Relaxed structures from a DFT study of interstitial Au in GeTe (R3m)

They can include metastable forms and reference structures, such as a clean host or a free molecule. Learned potentials proposed many of the starting structures, and made any amorphous part.

A periodic cell (AuGe25Te25, charge +3), relaxed in r2SCAN+rVV10 with forces of up to 0.18 eV/Å left:
51
Lattice="0 0 -10.8076 10.4285 6.0209 -3.6025 0 -12.0418 -3.6025" pbc="T T T"
Ge 8.337 1.927 -14.54
Ge 8.379 -4.782 -14.422
Ge 10.424 -1.217 -14.433
Te 0.126 -9.557 -12.957
Te 2.112 -5.953 -13.02
Te 6.363 -6 -12.99
Te 6.307 1.14 -12.957
Te 4.252 -2.419 -12.923
Te 8.446 -2.332 -12.869
Te 8.675 4.983 -12.634
Ge 4.03 -7.182 -11.05
Ge 2.012 -3.511 -10.967
Ge 6.32 -3.665 -10.933
Ge 8.341 -0.06 -10.893
Ge 4.193 -0.034 -10.935
Ge 6.293 3.619 -10.926
Ge 0.081 0.023 -10.781
Te 2.164 -8.347 -9.359
Te 4.238 -4.791 -9.433
Te 8.46 -4.781 -9.38
Te 0.074 -4.71 -9.354
Te 2.233 -1.157 -9.36
Te 6.34 -1.241 -9.421
Te 4.251 2.44 -9.449
Te 8.429 2.466 -9.387
Ge 8.367 4.809 -7.472
Ge 8.408 -2.548 -7.368
Ge 6.236 1.026 -7.435
Ge 0.025 -9.636 -7.293
Ge 5.838 -5.81 -7.333
Ge 2.014 -6.032 -7.213
Ge 0.066 -2.424 -7.213
Ge 4.179 -2.432 -7.239
Ge 2.129 1.214 -7.225
Te 6.226 3.575 -6.211
Te 6.396 -3.626 -5.756
Te 8.406 0.023 -5.833
Te 0.043 -7.168 -5.715
Te 4.149 -7.169 -5.741
Te 2.221 -3.58 -5.665
Te 4.294 -0.002 -5.747
Te 0.138 0.069 -5.657
Au 7.355 4.238 -3.965
Ge 2.086 -8.425 -3.719
Ge -0.001 -4.768 -3.733
Ge 4.133 -4.824 -3.687
Ge 2.109 -1.203 -3.679
Ge 4.154 2.38 -3.659
Ge 6.22 -1.282 -3.612
Te 0.101 -2.349 -2.167
Te 2.183 1.248 -2.146

A periodic cell (AuGe25Te25, charge +1), relaxed in r2SCAN+rVV10 with forces of up to 0.22 eV/Å left:
51
Lattice="0 0 -10.8076 10.4285 6.0209 -3.6025 0 -12.0418 -3.6025" pbc="T T T"
Ge 8.321 -4.853 -14.451
Ge 10.36 -1.228 -14.406
Ge 8.393 2.371 -14.415
Te 2.07 -6.027 -13.008
Te 4.199 -2.473 -12.968
Te 6.308 1.218 -12.957
Te 0.026 -9.609 -12.936
Te 6.306 -6.031 -12.95
Te 8.353 -2.398 -12.907
Te 8.434 4.853 -12.881
Ge 4.123 -0.195 -10.99
Ge 6.252 3.59 -11.036
Ge 3.789 -6.977 -10.913
Ge 6.258 -3.748 -10.896
Ge 10.39 -3.633 -10.867
Ge 8.286 0.005 -10.882
Ge 2.076 -3.639 -10.813
Ge 10.408 3.583 -10.849
Te 4.098 2.345 -9.777
Te 6.255 -1.242 -9.4
Te 10.398 -1.173 -9.361
Te 2.056 -8.391 -9.307
Te 0.088 -4.817 -9.258
Te 4.24 -4.795 -9.251
Te 8.4 -4.779 -9.3
Te 2.136 -1.218 -9.334
Te 8.376 2.43 -9.345
Au 5.201 2.998 -7.52
Ge 2.019 -6.05 -7.251
Ge 6.302 0.742 -7.317
Ge 10.327 1.247 -7.298
Ge 6.27 -5.988 -7.211
Ge 4.136 -2.474 -7.2
Ge 8.331 -2.432 -7.212
Ge 2.065 1.172 -7.212
Ge 8.351 4.801 -7.125
Te 4.226 -7.212 -5.75
Te 2.119 -3.633 -5.704
Te 6.317 -3.562 -5.654
Te 4.209 -0.06 -5.709
Te 0.054 0.016 -5.717
Te 8.408 0.03 -5.655
Te 6.502 3.736 -5.367
Ge 1.911 -8.405 -3.786
Ge 4.169 -4.897 -3.679
Ge 2.065 -1.254 -3.666
Ge 6.215 -1.277 -3.651
Ge 4.189 2.399 -3.668
Te 2.108 1.201 -2.171
Te 0.079 -2.402 -2.094
Ge 0.017 -0.01 -0.037

A periodic cell (AuGe25Te25, charge +2, net moment 1 μB), relaxed in r2SCAN+rVV10 with forces of up to 0.22 eV/Å left:
51
Lattice="0 0 -10.8076 10.4285 6.0209 -3.6025 0 -12.0418 -3.6025" pbc="T T T"
Ge 8.381 1.942 -14.545
Ge 8.382 -4.771 -14.44
Te 0.116 -9.566 -12.951
Te 2.107 -5.956 -13.011
Te 6.356 -5.991 -12.989
Te 4.247 -2.412 -12.933
Te 8.448 -2.332 -12.885
Te 6.32 1.156 -12.949
Te 8.649 4.976 -12.622
Ge 4.032 -7.181 -11.037
Ge 2.017 -3.53 -10.954
Ge 6.303 -3.666 -10.929
Ge 8.335 -0.057 -10.895
Ge 4.19 -0.032 -10.922
Ge 6.297 3.62 -10.918
Ge 0.015 -7.233 -10.845
Ge 0.06 0.014 -10.777
Te 2.158 -8.367 -9.363
Te 4.216 -4.794 -9.438
Te 8.447 -4.789 -9.382
Te 6.332 -1.242 -9.41
Te 4.243 2.431 -9.43
Te 8.433 2.456 -9.39
Te 0.095 -4.742 -9.321
Te 2.22 -1.163 -9.349
Ge 8.365 4.811 -7.476
Ge 8.395 -2.532 -7.353
Ge 6.24 1.031 -7.429
Ge 0.019 -9.639 -7.289
Ge 5.883 -5.782 -7.34
Ge 2.129 1.211 -7.253
Ge 10.42 1.245 -7.327
Ge 2.036 -6.03 -7.228
Ge 0.077 -2.421 -7.235
Ge 4.186 -2.418 -7.248
Te 6.226 3.577 -6.208
Te 4.277 0.003 -5.755
Te 8.396 0.006 -5.836
Te 0.049 -7.177 -5.728
Te 4.171 -7.165 -5.739
Te 2.221 -3.585 -5.68
Te 6.382 -3.591 -5.72
Te 0.134 0.062 -5.684
Au 7.356 4.233 -3.964
Ge 2.084 -8.425 -3.712
Ge 4.135 -4.822 -3.689
Ge 2.101 -1.208 -3.682
Ge 4.165 2.389 -3.653
Ge 6.236 -1.266 -3.622
Te 0.087 -2.356 -2.176
Te 2.179 1.244 -2.146

A periodic cell (AuGe25Te25, charge +1), relaxed in r2SCAN+rVV10 with forces of up to 0.25 eV/Å left:
51
Lattice="0 0 -10.8076 10.4285 6.0209 -3.6025 0 -12.0418 -3.6025" pbc="T T T"
Ge 6.235 -8.436 -14.469
Ge 10.411 -1.241 -14.501
Ge 8.354 -4.816 -14.173
Te 0.023 -9.637 -12.987
Te 4.213 -9.606 -12.955
Te 2.139 -6.021 -12.953
Te 4.227 -2.402 -12.912
Te 8.373 -2.337 -12.895
Te 6.283 1.314 -12.891
Te 8.72 4.433 -12.905
Te 6.293 -6.011 -12.808
Ge 4.079 -7.294 -10.943
Ge 8.307 -7.237 -10.865
Ge 6.236 -3.664 -10.865
Ge 1.988 -3.644 -10.949
Ge 10.4 -3.643 -10.854
Ge 4.149 -0.039 -10.9
Ge 8.292 0.014 -10.857
Te 0.039 -4.847 -9.389
Te 4.164 -4.792 -9.372
Te 2.14 -1.182 -9.394
Te 2.099 -8.439 -9.342
Te 8.378 -4.815 -9.326
Te 6.294 -1.171 -9.35
Te 8.38 2.432 -9.312
Ge 5.953 -6.203 -7.657
Ge 4.01 -2.427 -7.377
Ge 2.008 -6.088 -7.294
Ge 8.297 -2.364 -7.285
Ge 6.187 1.112 -7.339
Ge 2.051 1.179 -7.291
Ge 10.4 1.181 -7.295
Ge 0.05 -2.502 -7.163
Te 4.172 -7.243 -5.829
Te 4.168 0.023 -5.785
Te 8.402 0.016 -5.785
Te 6.286 3.579 -5.764
Te 0.019 -7.224 -5.733
Au 7.344 -5.406 -5.682
Te 2.201 -3.673 -5.685
Te 6.142 -3.114 -5.698
Te 0.081 -0.031 -5.69
Ge 8.273 2.25 -3.772
Ge 2.01 -8.484 -3.691
Ge 4.155 -4.844 -3.662
Ge 2.085 -1.272 -3.653
Ge 4.102 2.352 -3.702
Ge 6.225 -1.128 -3.567
Te 0.059 -2.418 -2.143
Te 2.115 1.198 -2.14
Ge 0.026 -0.079 -0.09

A periodic cell (AuGe50Te50, charge +1), relaxed in r2SCAN+rVV10:
101
Lattice="10.4285 -6.0209 -7.205 0 12.0418 -7.205 10.4285 6.0209 7.205" pbc="T T T"
Ge 10.444 3.527 -10.852
Ge 8.349 7.153 -10.859
Ge 12.507 7.173 -10.876
Te 10.401 -1.148 -9.375
Te 8.351 2.449 -9.361
Te 12.505 2.443 -9.355
Te 6.262 6.038 -9.393
Te 14.576 5.997 -9.391
Te 10.454 6.076 -9.397
Te 4.154 9.613 -9.402
Te 12.421 9.74 -9.366
Te 8.319 9.68 -9.345
Te 16.895 9.873 -8.988
Ge 4.155 11.768 -7.368
Ge 12.376 -2.387 -7.331
Ge 10.341 1.2 -7.254
Ge 12.525 4.746 -7.252
Ge 6.267 8.259 -7.277
Ge 14.612 8.361 -7.264
Ge 8.342 4.754 -7.245
Ge 10.416 8.364 -7.244
Ge 8.36 11.99 -7.25
Ge 12.497 11.986 -7.217
Te 12.485 0.083 -5.783
Te 6.263 3.663 -5.765
Te 10.426 3.671 -5.775
Te 14.594 3.656 -5.759
Te 4.187 7.23 -5.761
Te 8.351 7.253 -5.765
Te 12.514 7.266 -5.776
Te 16.669 7.264 -5.774
Te 6.253 10.794 -5.818
Te 2.087 10.858 -5.76
Te 14.589 10.879 -5.756
Te 10.412 -3.532 -5.749
Te 8.314 0.096 -5.75
Te 10.418 10.89 -5.747
Te 18.775 10.908 -5.736
Ge 14.195 -0.916 -3.693
Ge 6.294 12.786 -3.721
Ge 14.588 13.122 -3.671
Ge 6.242 -1.284 -3.617
Ge 10.336 -1.235 -3.628
Ge 4.163 2.379 -3.615
Ge 8.342 2.375 -3.627
Ge 12.487 2.422 -3.592
Ge 16.695 2.351 -3.635
Ge 2.055 5.968 -3.641
Ge 6.255 5.967 -3.627
Ge 10.452 5.989 -3.622
Ge 14.597 5.955 -3.645
Ge 18.749 5.959 -3.643
Ge 4.147 9.511 -3.639
Ge 8.365 9.535 -3.618
Ge 16.691 9.536 -3.636
Ge 12.511 9.559 -3.639
Ge 10.443 13.192 -3.635
Te 2.069 1.273 -2.163
Te 6.261 1.283 -2.162
Te 4.174 4.888 -2.153
Te 8.355 4.892 -2.154
Te 16.674 4.866 -2.164
Te 6.256 8.472 -2.155
Te 14.605 8.466 -2.168
Te 12.511 12.068 -2.174
Te 10.411 1.283 -2.139
Te 14.582 1.336 -2.091
Te 18.795 1.307 -2.137
Te 12.515 4.894 -2.142
Te 10.435 8.476 -2.142
Te 8.377 12.083 -2.114
Te 10.479 15.713 -2.116
Ge 6.334 3.546 -0.168
Ge 10.416 3.552 -0.032
Ge 14.597 3.607 0.029
Ge 18.748 3.604 0.005
Ge 4.216 7.16 -0.04
Ge 8.333 7.175 -0.033
Ge 12.489 7.176 -0.003
Ge 16.649 7.188 -0.03
Ge 14.6 10.749 -0.034
Ge 6.243 10.764 -0.028
Ge 10.425 10.778 0.001
Ge 8.334 14.346 -0.049
Ge 12.497 14.343 0.002
Ge 10.425 18.005 -0.024
Ge 16.67 0.065 0.06
Te 4.108 2.332 1.029
Te 8.348 2.456 1.429
Te 6.278 6.066 1.428
Te 12.508 2.475 1.468
Te 16.684 2.564 1.544
Te 10.419 6.083 1.458
Te 14.586 6.101 1.481
Te 8.327 9.688 1.458
Te 12.507 9.684 1.463
Te 10.456 13.264 1.512
Au 5.211 3.042 3.302
Ge 10.428 8.377 3.546
Ge 12.513 4.754 3.557
Ge 8.381 4.808 3.698

A periodic cell (AuGe50Te50, charge +2, net moment 1 μB), relaxed in r2SCAN+rVV10:
101
Lattice="10.4285 -6.0209 -7.205 0 12.0418 -7.205 10.4285 6.0209 7.205" pbc="T T T"
Ge 10.466 5.991 -14.31
Ge 10.435 3.488 -10.843
Ge 12.506 7.161 -10.832
Ge 8.328 7.266 -10.753
Te 16.62 9.558 -9.782
Te 10.41 -1.15 -9.353
Te 8.321 2.442 -9.382
Te 14.586 6.034 -9.369
Te 6.244 6.054 -9.366
Te 12.489 9.714 -9.356
Te 12.547 2.422 -9.289
Te 10.435 6.075 -9.342
Te 4.157 9.7 -9.334
Te 8.336 9.783 -9.271
Au 17.696 10.304 -7.514
Ge 6.23 8.285 -7.274
Ge 10.43 8.346 -7.264
Ge 14.575 8.363 -7.29
Ge 10.402 1.132 -7.25
Ge 8.349 4.711 -7.24
Ge 12.536 4.721 -7.243
Ge 4.162 11.974 -7.247
Ge 8.319 11.957 -7.233
Ge 12.406 12.013 -7.232
Te 8.327 0.029 -5.778
Te 12.476 0.049 -5.775
Te 6.257 3.647 -5.781
Te 4.145 7.243 -5.785
Te 8.346 7.238 -5.783
Te 16.643 7.19 -5.786
Te 12.537 7.277 -5.792
Te 6.238 10.81 -5.806
Te 10.437 -3.524 -5.733
Te 10.45 3.64 -5.746
Te 14.594 3.634 -5.744
Te 2.13 10.889 -5.714
Te 10.393 10.884 -5.743
Te 14.485 10.939 -5.744
Te 18.987 11.036 -5.377
Ge 6.226 12.967 -3.765
Ge 14.457 -1.186 -3.727
Ge 8.333 9.448 -3.685
Ge 16.697 9.561 -3.67
Ge 6.243 -1.194 -3.552
Ge 10.396 -1.225 -3.603
Ge 16.752 2.339 -3.639
Ge 4.125 2.363 -3.603
Ge 8.291 2.363 -3.646
Ge 12.408 2.393 -3.634
Ge 6.242 5.932 -3.64
Ge 10.404 5.943 -3.642
Ge 14.593 5.934 -3.638
Ge 18.752 5.945 -3.635
Ge 2.083 5.962 -3.584
Ge 4.153 9.516 -3.604
Ge 12.481 9.552 -3.639
Ge 10.441 13.2 -3.65
Ge 14.583 13.189 -3.618
Te 18.802 1.244 -2.18
Te 10.393 1.3 -2.15
Te 14.613 1.266 -2.159
Te 8.328 4.858 -2.169
Te 12.499 4.858 -2.17
Te 16.678 4.856 -2.158
Te 6.262 8.434 -2.16
Te 10.418 8.451 -2.167
Te 14.589 8.469 -2.185
Te 8.329 12.019 -2.212
Te 12.503 12.09 -2.156
Te 10.431 15.704 -2.184
Te 2.068 1.256 -2.138
Te 6.229 1.295 -2.136
Te 4.16 4.864 -2.142
Ge 18.783 3.534 -0.052
Ge 16.683 7.148 -0.056
Ge 14.587 10.758 -0.059
Ge 8.323 14.002 -0.115
Ge 12.519 14.397 -0.061
Ge 16.232 0.288 -0.045
Ge 2.068 3.553 -0.049
Ge 6.249 3.581 0
Ge 10.417 3.578 -0.032
Ge 14.55 3.631 0.001
Ge 4.136 7.16 -0.033
Ge 8.336 7.165 -0.032
Ge 12.53 7.193 -0.034
Ge 6.225 10.701 -0.043
Ge 10.426 10.736 -0.04
Te 4.152 2.478 1.444
Te 8.343 2.483 1.44
Te 6.26 6.087 1.446
Te 10.434 6.094 1.444
Te 14.596 6.092 1.449
Te 8.336 9.668 1.441
Te 12.507 9.684 1.436
Te 12.481 2.492 1.463
Te 16.652 2.541 1.497
Te 10.429 13.293 1.452
Ge 8.421 4.74 3.42
Ge 12.504 4.753 3.569
Ge 10.427 8.372 3.566

A periodic cell (AuGe50Te50, charge +1), relaxed in r2SCAN+rVV10:
101
Lattice="10.4285 -6.0209 -7.205 0 12.0418 -7.205 10.4285 6.0209 7.205" pbc="T T T"
Ge 12.507 7.222 -10.858
Ge 10.423 3.607 -10.846
Ge 8.339 7.218 -10.85
Te 10.393 -1.19 -9.396
Te 8.339 2.413 -9.373
Te 12.496 2.395 -9.357
Te 14.59 5.936 -9.371
Te 6.261 6.01 -9.379
Te 10.453 6.034 -9.399
Te 4.165 9.59 -9.397
Te 8.324 9.624 -9.362
Te 12.426 9.667 -9.367
Te 16.905 9.765 -9.01
Ge 12.332 -2.316 -7.343
Ge 10.329 1.255 -7.257
Ge 6.25 8.318 -7.258
Ge 4.16 11.832 -7.35
Ge 8.335 4.809 -7.23
Ge 12.511 4.796 -7.232
Ge 10.414 8.426 -7.229
Ge 14.618 8.439 -7.245
Te 10.407 -3.59 -5.763
Te 8.319 0.042 -5.758
Te 12.47 0.037 -5.803
Te 6.268 3.619 -5.77
Te 10.423 3.619 -5.765
Te 14.599 3.605 -5.757
Te 4.192 7.185 -5.759
Te 8.344 7.211 -5.764
Te 12.521 7.226 -5.783
Te 16.683 7.22 -5.767
Te 2.09 10.81 -5.769
Te 6.264 10.777 -5.81
Te 10.423 10.837 -5.762
Te 14.596 10.841 -5.767
Te 18.779 10.843 -5.762
Ge 14.202 -0.92 -3.705
Ge 6.305 12.778 -3.716
Ge 6.242 -1.234 -3.63
Ge 10.342 -1.19 -3.626
Ge 4.176 2.413 -3.617
Ge 8.34 2.421 -3.624
Ge 16.699 2.406 -3.632
Ge 12.486 2.47 -3.588
Ge 2.056 6.022 -3.628
Ge 6.256 6.018 -3.625
Ge 10.449 6.038 -3.627
Ge 14.594 6.02 -3.634
Ge 18.726 6.029 -3.645
Ge 4.136 9.561 -3.626
Ge 8.375 9.587 -3.593
Ge 12.507 9.623 -3.638
Ge 16.665 9.616 -3.635
Ge 14.586 13.192 -3.647
Ge 10.436 13.251 -3.63
Te 2.09 1.207 -2.179
Te 6.271 1.218 -2.169
Te 4.183 4.827 -2.168
Te 8.366 4.835 -2.168
Te 16.678 4.816 -2.172
Te 6.261 8.415 -2.152
Te 14.6 8.425 -2.17
Te 12.512 12.025 -2.172
Te 10.413 1.224 -2.146
Te 18.794 1.241 -2.135
Te 14.6 1.273 -2.099
Te 12.517 4.847 -2.143
Te 10.456 8.422 -2.147
Te 8.396 12.011 -2.104
Te 10.476 15.65 -2.135
Ge 6.312 3.632 -0.162
Ge 8.355 0.025 -0.046
Ge 12.493 -0.002 -0.012
Ge 16.65 0.071 0.005
Ge 10.416 3.599 -0.02
Ge 14.593 3.638 0.023
Ge 18.732 3.643 0.005
Ge 4.204 7.218 -0.041
Ge 8.323 7.218 -0.013
Ge 12.495 7.22 0.01
Ge 16.656 7.242 -0.024
Ge 6.243 10.816 -0.01
Ge 10.44 10.825 0.024
Ge 14.597 10.808 -0.025
Ge 8.386 14.385 0.003
Ge 12.514 14.404 0.002
Te 4.078 2.351 1.013
Te 8.346 2.414 1.422
Te 6.265 6.016 1.423
Te 12.511 2.412 1.454
Te 16.684 2.492 1.518
Te 10.421 6.018 1.454
Te 14.6 6.05 1.463
Te 8.338 9.635 1.459
Te 12.532 9.629 1.462
Te 10.492 13.211 1.513
Au 5.18 3.006 3.282
Ge 12.508 4.808 3.562
Ge 10.419 8.427 3.561
Ge 8.369 4.832 3.685
Ge 10.417 6.019 7.189

A periodic cell (AuGe25Te25, charge +1), relaxed in r2SCAN+rVV10 with forces of up to 0.18 eV/Å left:
51
Lattice="0 0 -10.8076 10.4285 6.0209 -3.6025 0 -12.0418 -3.6025" pbc="T T T"
Te 8.308 -7.193 -16.565
Te 10.42 -3.585 -16.513
Ge 8.242 -4.759 -14.506
Ge 10.384 -1.214 -14.461
Ge 6.225 -8.435 -14.417
Ge 4.207 -4.856 -14.397
Te 10.42 -5.981 -13.01
Te 4.181 -9.61 -12.905
Te 2.101 -6.043 -12.878
Te 6.302 -6.016 -12.904
Te 8.349 -2.386 -12.929
Te 6.258 1.219 -12.891
Te 10.412 1.194 -12.921
Te 4.293 -2.404 -12.771
Ge 10.356 3.655 -10.969
Ge 2.048 -10.813 -10.934
Ge 4.139 -7.24 -10.861
Ge 8.343 0.016 -10.858
Ge 8.333 -7.216 -10.815
Ge 2.045 -3.615 -10.808
Ge 6.236 -3.614 -10.834
Ge 10.365 -3.567 -10.835
Ge 4.166 0.008 -10.847
Te 2.097 -8.444 -9.36
Te 6.277 -8.406 -9.348
Te 4.186 -4.809 -9.333
Te 8.372 -4.794 -9.303
Te 2.08 -1.176 -9.332
Te 6.296 -1.184 -9.319
Te 8.37 2.431 -9.31
Ge 4.19 -2.365 -7.37
Ge 2.054 -6.184 -7.343
Ge 6.216 -5.975 -7.259
Ge 10.35 -6.012 -7.25
Ge 6.324 1.295 -7.341
Ge 4.221 -9.552 -7.224
Ge 8.28 -2.405 -7.236
Ge 10.307 1.157 -7.164
Te 2.069 -3.663 -6.098
Te 4.225 0.041 -5.794
Te 2.139 -10.705 -5.706
Te 0.012 -7.207 -5.709
Te 4.196 -7.178 -5.723
Te 6.238 -3.59 -5.719
Te 8.288 -0.013 -5.668
Te 10.289 3.624 -5.569
Ge 2.156 -0.551 -4.067
Ge 8.31 2.377 -3.653
Ge 2.034 -8.406 -3.597
Ge 6.21 -1.181 -3.602
Au 2.023 -2.97 -3.541

A periodic cell (AuGe25Te25, charge +1), relaxed in r2SCAN+rVV10 with forces of up to 0.19 eV/Å left:
51
Lattice="0 0 -10.8076 10.4285 6.0209 -3.6025 0 -12.0418 -3.6025" pbc="T T T"
Ge 8.313 -4.881 -14.498
Ge 6.21 -8.362 -14.381
Te 2.122 -5.996 -12.952
Te 8.382 4.832 -12.954
Te 0.035 -9.62 -12.932
Te 4.2 -9.589 -12.885
Te 6.302 -5.928 -12.873
Te 8.661 -2.596 -12.883
Au 6.484 -1.056 -12.897
Te 10.416 1.196 -12.895
Te 6.252 1.589 -12.882
Te 4.076 -2.464 -12.81
Ge 1.941 -10.839 -10.955
Ge 4.125 -7.282 -10.882
Ge 0.022 -7.228 -10.863
Ge 2.03 -3.649 -10.872
Ge 10.389 3.58 -10.854
Ge 6.171 -3.664 -10.792
Ge 4.089 -0.048 -10.806
Ge 8.316 -0.019 -10.786
Te 2.116 -8.406 -9.354
Te 6.285 -8.411 -9.332
Te 4.16 -4.822 -9.283
Te 8.39 -4.817 -9.283
Te 2.078 -1.207 -9.29
Te 8.354 2.451 -9.281
Te 6.274 -1.194 -9.232
Ge 6.186 -6.159 -7.351
Ge 4.096 -2.456 -7.354
Ge 4.095 -9.634 -7.292
Ge 10.366 -6.038 -7.278
Ge 8.317 -2.461 -7.321
Ge 6.207 1.193 -7.314
Ge 8.314 4.785 -7.263
Ge 0.023 -9.709 -7.18
Ge 2.033 -6.052 -7.247
Te 6.274 -3.673 -5.802
Te 4.136 0.038 -5.793
Te 8.404 0.034 -5.766
Te 0.035 -7.237 -5.675
Te 4.173 -7.195 -5.74
Te 2.107 -3.603 -5.704
Te 0.026 -0.01 -5.744
Ge 6.276 -1.202 -4.551
Ge 0.09 -4.77 -3.77
Ge 2.058 -8.447 -3.661
Ge 8.358 2.423 -3.66
Ge 4.163 -4.825 -3.638
Ge 2.075 -1.218 -3.635
Te 0.038 -2.393 -2.137
Te 2.185 1.196 -2.07

A periodic cell (AuGe25Te25, charge +2, net moment 1 μB), relaxed in HSE06:
51
Lattice="0 0 -10.8076 10.4285 6.0209 -3.6025 0 -12.0418 -3.6025" pbc="T T T"
Ge 8.393 1.925 -14.531
Ge 8.377 -4.77 -14.433
Te 0.103 -9.565 -12.952
Te 2.101 -5.962 -13.022
Te 6.361 -6.003 -12.993
Te 6.318 1.145 -12.962
Te 4.25 -2.416 -12.935
Te 8.445 -2.325 -12.881
Te 8.65 4.975 -12.632
Ge 4.02 -7.17 -11.039
Ge 2.009 -3.524 -10.959
Ge 6.32 -3.669 -10.921
Ge 4.189 -0.027 -10.907
Ge 8.34 -0.045 -10.888
Ge 6.302 3.62 -10.911
Ge 0.019 -7.237 -10.837
Ge 0.066 0.025 -10.772
Te 2.153 -8.364 -9.363
Te 4.217 -4.795 -9.436
Te 8.442 -4.805 -9.38
Te 6.336 -1.245 -9.419
Te 4.25 2.442 -9.433
Te 8.425 2.466 -9.386
Te 0.103 -4.748 -9.33
Te 2.205 -1.172 -9.35
Ge 8.374 4.817 -7.472
Ge 8.4 -2.551 -7.358
Ge 6.244 1.021 -7.433
Ge 0.012 -9.642 -7.28
Ge 5.876 -5.756 -7.322
Ge 2.138 1.221 -7.25
Ge 10.427 1.261 -7.322
Ge 2.036 -6.023 -7.215
Ge 0.069 -2.431 -7.226
Ge 4.187 -2.415 -7.235
Te 6.215 3.573 -6.241
Te 4.164 -7.17 -5.757
Te 4.273 0.002 -5.764
Te 8.403 -0.002 -5.836
Te 0.044 -7.176 -5.732
Te 2.221 -3.585 -5.678
Te 6.384 -3.581 -5.727
Te 0.133 0.06 -5.701
Au 7.363 4.238 -3.973
Ge 2.084 -8.428 -3.703
Ge 4.142 -4.822 -3.685
Ge 2.102 -1.213 -3.676
Ge 4.167 2.387 -3.655
Ge 6.241 -1.269 -3.616
Te 0.075 -2.352 -2.172
Te 2.179 1.242 -2.155

A periodic cell (AuGe25Te25, charge +1), relaxed in HSE06:
51
Lattice="0 0 -10.8076 10.4285 6.0209 -3.6025 0 -12.0418 -3.6025" pbc="T T T"
Ge 8.318 -4.852 -14.447
Ge 10.364 -1.228 -14.393
Ge 8.389 2.364 -14.409
Te 2.057 -6.022 -13.004
Te 6.305 -6.037 -12.954
Te 4.202 -2.479 -12.976
Te 6.299 1.229 -12.957
Te 0.024 -9.606 -12.942
Te 8.348 -2.397 -12.911
Te 8.433 4.85 -12.899
Ge 4.129 -0.208 -10.989
Ge 6.26 3.594 -11.031
Ge 3.787 -6.95 -10.899
Ge 6.26 -3.763 -10.896
Ge 10.392 -3.635 -10.858
Ge 8.289 0.019 -10.878
Ge 2.076 -3.633 -10.805
Ge 10.402 3.576 -10.842
Te 4.085 2.345 -9.809
Te 6.261 -1.256 -9.401
Te 10.398 -1.168 -9.374
Te 2.058 -8.394 -9.321
Te 0.094 -4.818 -9.258
Te 4.24 -4.777 -9.254
Te 8.395 -4.785 -9.302
Te 2.13 -1.221 -9.337
Te 8.368 2.429 -9.349
Au 5.205 2.998 -7.522
Ge 6.32 0.721 -7.303
Ge 10.318 1.255 -7.297
Ge 2.03 -6.049 -7.247
Ge 6.26 -5.986 -7.201
Ge 4.139 -2.478 -7.188
Ge 8.34 -2.436 -7.206
Ge 2.061 1.175 -7.218
Ge 8.355 4.804 -7.12
Te 4.226 -7.229 -5.752
Te 2.114 -3.633 -5.707
Te 6.319 -3.551 -5.656
Te 4.202 -0.062 -5.722
Te 0.053 0.011 -5.726
Te 8.428 0.013 -5.657
Te 6.497 3.735 -5.375
Ge 1.9 -8.392 -3.787
Ge 4.178 -4.902 -3.675
Ge 2.067 -1.253 -3.653
Ge 4.188 2.398 -3.661
Ge 6.219 -1.265 -3.646
Te 2.118 1.206 -2.168
Te 0.07 -2.402 -2.096
Ge 0.022 -0.002 -0.032

A periodic cell (AuGe25Te25, charge +3), relaxed in HSE06:
51
Lattice="0 0 -10.8076 10.4285 6.0209 -3.6025 0 -12.0418 -3.6025" pbc="T T T"
Ge 8.343 1.914 -14.528
Ge 8.378 -4.786 -14.422
Ge 6.225 -1.287 -14.412
Te 0.116 -9.558 -12.962
Te 2.109 -5.961 -13.034
Te 6.369 -6.01 -12.988
Te 6.303 1.126 -12.961
Te 4.253 -2.425 -12.92
Te 8.452 -2.327 -12.866
Te 8.67 4.981 -12.656
Ge 4.015 -7.181 -11.052
Ge 2 -3.501 -10.975
Ge 6.341 -3.662 -10.924
Ge 8.341 -0.052 -10.884
Ge 4.191 -0.032 -10.921
Ge 6.298 3.62 -10.913
Ge 0.004 -7.239 -10.828
Ge 0.086 0.033 -10.778
Te 4.254 2.444 -9.456
Te 2.15 -8.347 -9.355
Te 4.247 -4.801 -9.429
Te 8.458 -4.794 -9.374
Te 0.071 -4.709 -9.365
Te 2.221 -1.163 -9.363
Te 6.339 -1.239 -9.428
Te 8.424 2.476 -9.383
Ge 8.377 4.815 -7.469
Ge 8.416 -2.567 -7.376
Ge 6.235 1.019 -7.439
Ge 0.021 -9.637 -7.281
Ge 5.835 -5.794 -7.314
Ge 2.01 -6.024 -7.203
Ge 0.06 -2.426 -7.211
Ge 4.178 -2.428 -7.226
Ge 2.134 1.223 -7.223
Te 6.221 3.574 -6.239
Te 4.136 -7.17 -5.753
Te 6.4 -3.625 -5.767
Te 4.284 -0.007 -5.754
Te 8.413 0.029 -5.834
Te 0.037 -7.163 -5.717
Te 2.223 -3.582 -5.662
Te 0.138 0.066 -5.669
Au 7.377 4.251 -3.984
Ge 2.083 -8.428 -3.712
Ge 4.139 -4.82 -3.68
Ge 0.013 -4.747 -3.726
Ge 2.112 -1.21 -3.674
Ge 4.148 2.376 -3.657
Te 0.093 -2.342 -2.164
Te 2.179 1.241 -2.15
